Relaxed structures: CaLa3Te4

One point defect at a time was put into CaLa3Te4: Te vacancy (next to 2 Ca and 4 La); Ca-on-La antisite (site 1 of 2). The perfect cell has 32 atoms. Its lattice was held, and the atoms relaxed.

CaLa3Te4 (Cmmm), relaxed in LDA (CP2K):
{"group": "Cmmm", "cell": {"a": 9.005, "b": 12.663, "c": 4.453}, "sites": [["Ca", "2a", 0, 0, 0], ["La", "2b", 0, 0.5, 0], ["La", "4f", 0.25, 0.25, 0.5], ["Te", "4h", 0.241, 0, 0.5], ["Te", "4i", 0, 0.2452, 0]]}

A neutral Te vacancy (next to 2 Ca and 4 La) in CaLa3Te4 (Cmmm), 32-atom cell, relaxed in r2SCAN (our DFT code):
{"group": "Imm2", "cell": {"a": 12.929, "b": 18.223, "c": 9.174}, "sites": [["Ca", "4d", 0, 0.1232, 0.9959], ["Ca", "4d", 0, 0.3738, 0.0008], ["La", "4c", 0.2468, 0, 0.2551], ["La", "4c", 0.248, 0, 0.7478], ["La", "4d", 0, 0.1193, 0.5037], ["La", "4d", 0, 0.3735, 0.4981], ["La", "8e", 0.2491, 0.2507, 0.7498], ["Te", "2a", 0, 0, 0.2373], ["Te", "2b", 0, 0.5, 0.2429], ["Te", "2b", 0, 0.5, 0.7557], ["Te", "4d", 0, 0.2462, 0.2449], ["Te", "4d", 0, 0.249, 0.756], ["Te", "8e", 0.2455, 0.3741, 0.0013], ["Te", "8e", 0.2458, 0.1241, 0.9995]]}

A neutral Te vacancy (next to 2 Ca and 4 La) in CaLa3Te4 (Cmmm), 32-atom cell, relaxed in PBEsol (our DFT code):
{"group": "Imm2", "cell": {"a": 12.726, "b": 17.933, "c": 9.031}, "sites": [["Ca", "4d", 0, 0.1261, 0.9993], ["Ca", "4d", 0, 0.3776, 0.0045], ["La", "4c", 0.2482, 0.5, 0.7476], ["La", "4c", 0.2499, 0, 0.7498], ["La", "4d", 0, 0.1261, 0.5019], ["La", "4d", 0, 0.3771, 0.4982], ["La", "8e", 0.2493, 0.2494, 0.2499], ["Te", "2a", 0, 0, 0.2439], ["Te", "2a", 0, 0, 0.7573], ["Te", "2b", 0, 0.5, 0.7588], ["Te", "4d", 0, 0.2506, 0.2432], ["Te", "4d", 0, 0.2535, 0.7568], ["Te", "8e", 0.2458, 0.3754, 0.0003], ["Te", "8e", 0.2462, 0.1251, 0.9987]]}

A neutral Te vacancy (next to 2 Ca and 4 La) in CaLa3Te4 (Cmmm), 32-atom cell, relaxed in LDA (CP2K):
{"group": "Imm2", "cell": {"a": 12.663, "b": 17.812, "c": 9.005}, "sites": [["Ca", "4d", 0, 0.1261, 0.9992], ["Ca", "4d", 0, 0.3771, 0.0043], ["La", "4c", 0.2478, 0.5, 0.7474], ["La", "4c", 0.2495, 0.5, 0.25], ["La", "4d", 0, 0.126, 0.5019], ["La", "4d", 0, 0.3777, 0.4973], ["La", "8e", 0.249, 0.2494, 0.25], ["Te", "2a", 0, 0, 0.2424], ["Te", "2a", 0, 0, 0.7588], ["Te", "2b", 0, 0.5, 0.7609], ["Te", "4d", 0, 0.2505, 0.2418], ["Te", "4d", 0, 0.2537, 0.7575], ["Te", "8e", 0.2451, 0.3754, 0.0003], ["Te", "8e", 0.2453, 0.1252, 0.9988]]}

A neutral Ca-on-La antisite (site 1 of 2) in CaLa3Te4 (Cmmm), 32-atom cell, relaxed in r2SCAN (our DFT code):
{"group": "Immm", "cell": {"a": 9.174, "b": 12.929, "c": 18.223}, "sites": [["Ca", "2a", 0, 0, 0], ["Ca", "2b", 0, 0.5, 0.5], ["Ca", "2c", 0, 0, 0.5], ["Ca", "4i", 0, 0, 0.2485], ["La", "2d", 0, 0.5, 0], ["La", "4j", 0, 0.5, 0.2459], ["La", "16o", 0.2463, 0.2526, 0.1263], ["Te", "4g", 0, 0.2454, 0], ["Te", "4h", 0, 0.2519, 0.5], ["Te", "8l", 0, 0.2451, 0.2515], ["Te", "8m", 0.2395, 0, 0.3756], ["Te", "8m", 0.2488, 0, 0.1233]]}

A neutral Ca-on-La antisite (site 1 of 2) in CaLa3Te4 (Cmmm), 32-atom cell, relaxed in PBEsol (our DFT code):
{"group": "Immm", "cell": {"a": 9.031, "b": 12.726, "c": 17.933}, "sites": [["Ca", "2a", 0, 0, 0], ["Ca", "2b", 0, 0.5, 0.5], ["Ca", "2c", 0, 0, 0.5], ["Ca", "4i", 0, 0, 0.2484], ["La", "2d", 0, 0.5, 0], ["La", "4j", 0, 0.5, 0.2471], ["La", "16o", 0.2475, 0.2518, 0.126], ["Te", "4g", 0, 0.2458, 0], ["Te", "4h", 0, 0.2514, 0.5], ["Te", "8l", 0, 0.2454, 0.251], ["Te", "8m", 0.2402, 0, 0.3754], ["Te", "8m", 0.2487, 0, 0.1232]]}

A neutral Ca-on-La antisite (site 1 of 2) in CaLa3Te4 (Cmmm), 32-atom cell, relaxed in LDA (CP2K):
{"group": "Immm", "cell": {"a": 9.005, "b": 12.663, "c": 17.812}, "sites": [["Ca", "2a", 0, 0, 0], ["Ca", "2b", 0, 0.5, 0.5], ["Ca", "2c", 0, 0, 0.5], ["Ca", "4i", 0, 0, 0.2481], ["La", "2d", 0, 0.5, 0], ["La", "4j", 0, 0.5, 0.2465], ["La", "16o", 0.2471, 0.252, 0.1262], ["Te", "4g", 0, 0.245, 0], ["Te", "4h", 0, 0.2518, 0.5], ["Te", "8l", 0, 0.2445, 0.2511], ["Te", "8m", 0.2382, 0, 0.3755], ["Te", "8m", 0.2483, 0, 0.1228]]}
